Relaxed structures: Pd2In3

In Pd2In3, one Pd atom in 12 was replaced by Nb or Hf. All runs used one cell of 30 atoms, in which the atoms and the lattice relaxed.

Nb substituting for Pd in Pd2In3 (P-3m1), 1 in 12, relaxed in r2SCAN:
{"group": "P31m", "cell": {"a": 7.947, "c": 11.116}, "sites": [["In", "1a", 0, 0, 0.3235], ["In", "1a", 0, 0, 0.8144], ["In", "2b", "1/3", "2/3", 0.3246], ["In", "2b", "1/3", "2/3", 0.8243], ["In", "3c", 0, 0.3311, 0.5002], ["In", "3c", 0, 0.3415, 0.9949], ["In", "3c", 0, 0.6643, 0.6772], ["In", "3c", 0, 0.6686, 0.1799], ["Nb", "1a", 0, 0, 0.0692], ["Pd", "1a", 0, 0, 0.5703], ["Pd", "2b", "1/3", "2/3", 0.0776], ["Pd", "2b", "1/3", "2/3", 0.5767], ["Pd", "3c", 0, 0.6598, 0.4285], ["Pd", "3c", 0, 0.6691, 0.9248]]}

Nb substituting for Pd in Pd2In3 (P-3m1), 1 in 12, relaxed in PBEsol:
{"group": "P31m", "cell": {"a": 7.898, "c": 11.04}, "sites": [["In", "1a", 0, 0, 0.3225], ["In", "1a", 0, 0, 0.814], ["In", "2b", "1/3", "2/3", 0.3241], ["In", "2b", "1/3", "2/3", 0.8239], ["In", "3c", 0, 0.3318, 0.1802], ["In", "3c", 0, 0.3357, 0.6778], ["In", "3c", 0, 0.6581, 0.9951], ["In", "3c", 0, 0.6688, 0.5], ["Nb", "1a", 0, 0, 0.0684], ["Pd", "1a", 0, 0, 0.5695], ["Pd", "2b", "1/3", "2/3", 0.0766], ["Pd", "2b", "1/3", "2/3", 0.5757], ["Pd", "3c", 0, 0.3292, 0.9261], ["Pd", "3c", 0, 0.3394, 0.4291]]}

Nb substituting for Pd in Pd2In3 (P-3m1), 1 in 12, relaxed in r2SCAN+rVV10:
{"group": "P31m", "cell": {"a": 7.903, "c": 11.072}, "sites": [["In", "1a", 0, 0, 0.1857], ["In", "1a", 0, 0, 0.6764], ["In", "2b", "1/3", "2/3", 0.176], ["In", "2b", "1/3", "2/3", 0.6756], ["In", "3c", 0, 0.3319, 0.8198], ["In", "3c", 0, 0.3356, 0.3226], ["In", "3c", 0, 0.6583, 0.0055], ["In", "3c", 0, 0.6688, 0.4998], ["Nb", "1a", 0, 0, 0.9305], ["Pd", "1a", 0, 0, 0.4296], ["Pd", "2b", "1/3", "2/3", 0.4235], ["Pd", "2b", "1/3", "2/3", 0.9226], ["Pd", "3c", 0, 0.3302, 0.075], ["Pd", "3c", 0, 0.3398, 0.5714]]}

Nb substituting for Pd in Pd2In3 (P-3m1), 1 in 12, relaxed in HSE06:
{"group": "P31m", "cell": {"a": 7.954, "c": 11.114}, "sites": [["In", "1a", 0, 0, 0.185], ["In", "1a", 0, 0, 0.6762], ["In", "2b", "1/3", "2/3", 0.1757], ["In", "2b", "1/3", "2/3", 0.6756], ["In", "3c", 0, 0.3298, 0.8205], ["In", "3c", 0, 0.3356, 0.3229], ["In", "3c", 0, 0.6595, 0.0053], ["In", "3c", 0, 0.669, 0.4997], ["Nb", "1a", 0, 0, 0.93], ["Pd", "1a", 0, 0, 0.4299], ["Pd", "2b", "1/3", "2/3", 0.424], ["Pd", "2b", "1/3", "2/3", 0.9231], ["Pd", "3c", 0, 0.3314, 0.0746], ["Pd", "3c", 0, 0.3404, 0.5711]]}

Nb substituting for Pd in Pd2In3 (P-3m1), 1 in 12, relaxed in HISS:
{"group": "P31m", "cell": {"a": 7.921, "c": 11.089}, "sites": [["In", "1a", 0, 0, 0.1846], ["In", "1a", 0, 0, 0.6751], ["In", "2b", "1/3", "2/3", 0.1759], ["In", "2b", "1/3", "2/3", 0.6754], ["In", "3c", 0, 0.3298, 0.8206], ["In", "3c", 0, 0.3354, 0.323], ["In", "3c", 0, 0.66, 0.0061], ["In", "3c", 0, 0.669, 0.4993], ["Nb", "1a", 0, 0, 0.9287], ["Pd", "1a", 0, 0, 0.4292], ["Pd", "2b", "1/3", "2/3", 0.4239], ["Pd", "2b", "1/3", "2/3", 0.9229], ["Pd", "3c", 0, 0.3324, 0.0751], ["Pd", "3c", 0, 0.3402, 0.5713]]}

Hf substituting for Pd in Pd2In3 (P-3m1), 1 in 12, relaxed in r2SCAN:
{"group": "P31m", "cell": {"a": 7.975, "c": 11.142}, "sites": [["Hf", "1a", 0, 0, 0.9387], ["In", "1a", 0, 0, 0.1952], ["In", "1a", 0, 0, 0.6786], ["In", "2b", "1/3", "2/3", 0.1753], ["In", "2b", "1/3", "2/3", 0.6723], ["In", "3c", 0, 0.332, 0.4991], ["In", "3c", 0, 0.3535, 0.0125], ["In", "3c", 0, 0.6598, 0.8171], ["In", "3c", 0, 0.6617, 0.3213], ["Pd", "1a", 0, 0, 0.4344], ["Pd", "2b", "1/3", "2/3", 0.4218], ["Pd", "2b", "1/3", "2/3", 0.9203], ["Pd", "3c", 0, 0.6616, 0.57], ["Pd", "3c", 0, 0.6836, 0.0711]]}

Hf substituting for Pd in Pd2In3 (P-3m1), 1 in 12, relaxed in PBEsol:
{"group": "P31m", "cell": {"a": 7.927, "c": 11.068}, "sites": [["Hf", "1a", 0, 0, 0.9384], ["In", "1a", 0, 0, 0.1949], ["In", "1a", 0, 0, 0.6788], ["In", "2b", "1/3", "2/3", 0.1759], ["In", "2b", "1/3", "2/3", 0.673], ["In", "3c", 0, 0.3382, 0.3207], ["In", "3c", 0, 0.3405, 0.8168], ["In", "3c", 0, 0.6469, 0.0125], ["In", "3c", 0, 0.6679, 0.4991], ["Pd", "1a", 0, 0, 0.4346], ["Pd", "2b", "1/3", "2/3", 0.423], ["Pd", "2b", "1/3", "2/3", 0.9216], ["Pd", "3c", 0, 0.316, 0.0702], ["Pd", "3c", 0, 0.3378, 0.5694]]}

Hf substituting for Pd in Pd2In3 (P-3m1), 1 in 12, relaxed in r2SCAN+rVV10:
{"group": "P31m", "cell": {"a": 7.93, "c": 11.097}, "sites": [["Hf", "1a", 0, 0, 0.062], ["In", "1a", 0, 0, 0.3216], ["In", "1a", 0, 0, 0.8054], ["In", "2b", "1/3", "2/3", 0.3274], ["In", "2b", "1/3", "2/3", 0.8244], ["In", "3c", 0, 0.338, 0.6788], ["In", "3c", 0, 0.3406, 0.183], ["In", "3c", 0, 0.647, 0.9873], ["In", "3c", 0, 0.6678, 0.5011], ["Pd", "1a", 0, 0, 0.5663], ["Pd", "2b", "1/3", "2/3", 0.0793], ["Pd", "2b", "1/3", "2/3", 0.578], ["Pd", "3c", 0, 0.317, 0.9287], ["Pd", "3c", 0, 0.3379, 0.4299]]}

Hf substituting for Pd in Pd2In3 (P-3m1), 1 in 12, relaxed in HSE06:
{"group": "P31m", "cell": {"a": 7.986, "c": 11.143}, "sites": [["Hf", "1a", 0, 0, 0.0612], ["In", "1a", 0, 0, 0.3215], ["In", "1a", 0, 0, 0.8044], ["In", "2b", "1/3", "2/3", 0.3279], ["In", "2b", "1/3", "2/3", 0.8243], ["In", "3c", 0, 0.3322, 0.501], ["In", "3c", 0, 0.3544, 0.9855], ["In", "3c", 0, 0.659, 0.1833], ["In", "3c", 0, 0.6618, 0.6791], ["Pd", "1a", 0, 0, 0.5653], ["Pd", "2b", "1/3", "2/3", 0.0787], ["Pd", "2b", "1/3", "2/3", 0.5778], ["Pd", "3c", 0, 0.662, 0.4307], ["Pd", "3c", 0, 0.6854, 0.9305]]}

Hf substituting for Pd in Pd2In3 (P-3m1), 1 in 12, relaxed in HISS:
{"group": "P31m", "cell": {"a": 7.953, "c": 11.111}, "sites": [["Hf", "1a", 0, 0, 0.0619], ["In", "1a", 0, 0, 0.322], ["In", "1a", 0, 0, 0.8049], ["In", "2b", "1/3", "2/3", 0.3281], ["In", "2b", "1/3", "2/3", 0.8242], ["In", "3c", 0, 0.3378, 0.679], ["In", "3c", 0, 0.3415, 0.1833], ["In", "3c", 0, 0.6458, 0.9848], ["In", "3c", 0, 0.6676, 0.5014], ["Pd", "1a", 0, 0, 0.5658], ["Pd", "2b", "1/3", "2/3", 0.0786], ["Pd", "2b", "1/3", "2/3", 0.578], ["Pd", "3c", 0, 0.3152, 0.9303], ["Pd", "3c", 0, 0.3378, 0.4304]]}
